Crystal record: CoPbH3 (Cmcm)

The starting structure is that of ZrCoH3 (Cmcm), with Zr replaced by Pb.

Our DFT code relaxed the cell in rVV10, with our DFT code's soft PAW datasets, plane waves to 420 eV, Gaussian smearing of 0.1 eV. A copy was also relaxed with r2SCAN+rVV10 (our DFT code) and LDA (VASP).

Computing times, on virtual CPUs of a shared Intel Xeon (Granite Rapids) server
Method | k-points | One run
rVV10 (our DFT code) | 9×9×6 | 79 s on 1 CPU
LDA (VASP) | 9×9×6 | not given
r2SCAN+rVV10 (our DFT code) | 9×9×6 | 56 s on 1 CPU
One run is the wall time to compute the 10-atom cell from scratch, at fixed geometry with those k-points, plus any analysis of its bands, orbitals and charges, which differs between methods.

A machine-learned potential finds that this structure, once disturbed, distorts and gains at least 5 meV per atom. The density of states is a broadened average over interpolated bands, and can be 20% or more from the value at the Fermi level itself. The properties listed below are for a state with no moment on Co. The geometry comes from the rVV10 functional, which tends to make lattice constants too large, by up to about 3%. The k-mesh alone can make changes of about 3% in the density of states, so its trend here is hardly resolved.

The crystal is orthorhombic (Cmcm). Its primitive cell in fractional coordinates:
a, b, c = 7.193, 7.193, 5.074 Å; α, β, γ = 90°, 90°, 153.48°
H 0.5651 0.4349 0.75
H 0.1702 0.8298 0.6615
H 0.1702 0.8298 0.8385
H 0.8298 0.1702 0.1615
H 0.8298 0.1702 0.3385
H 0.4349 0.5651 0.25
Co 0.0602 0.9398 0.75
Co 0.9398 0.0602 0.25
Pb 0.6087 0.3913 0.25
Pb 0.3913 0.6087 0.75

Property | Method and value
Formation energy (eV/atom) | rVV10 gives 0.241, r2SCAN+rVV10 gives 0.279, LDA gives 0.072
Volume per atom (Å³) | rVV10 gives 11.73, r2SCAN+rVV10 gives 11.14, LDA gives 10.40
Density of states at E_F (states/eV per atom) | rVV10 gives 0.47, r2SCAN+rVV10 gives 0.44, LDA gives 0.38
Highest phonon at Γ (cm⁻¹) | rVV10 gives 2397, r2SCAN+rVV10 gives 2336

It has no band gap in rVV10, and the states at the Fermi level are mainly Co d.

At 0 K, rVV10 finds it unstable, with imaginary vibration at the zone centre (down to 59i cm⁻¹). In rVV10 it is unstable against its elements.